Relaxed structures: HfZr2CN2

Films of HfZr2CN2 were cut with (001) or (010) faces. Each has the bulk's composition, and bare surfaces. Indices refer to the conventional cell of the ordered crystal (Immm). The in-plane lattice was held at the bulk's, and all atoms relaxed.

The (010) surface of HfZr2CN2 (Immm), 9.2 Å film, relaxed in PBE (VASP):
24
Lattice="9.8113 0 0 0 3.2619 0 0 0 19.9164" pbc="T T F"
N 1.557 1.631 6.509
C 4.906 1.631 6.453
N 8.254 1.631 6.509
Zr 3.282 0 6.59
Zr 6.53 0 6.59
Hf 0 0 6.655
N 3.323 0 8.709
N 6.488 0 8.709
C 0 0 8.792
Hf 4.906 1.631 8.816
Zr 1.622 1.631 8.88
Zr 8.189 1.631 8.88
Zr 3.283 0 11.037
Zr 6.528 0 11.037
Hf 0 0 11.1
C 4.906 1.631 11.125
N 1.582 1.631 11.208
N 8.229 1.631 11.208
Zr 1.624 1.631 13.326
Hf 4.906 1.631 13.261
Zr 8.187 1.631 13.326
N 3.349 0 13.407
N 6.462 0 13.407
C 0 0 13.463
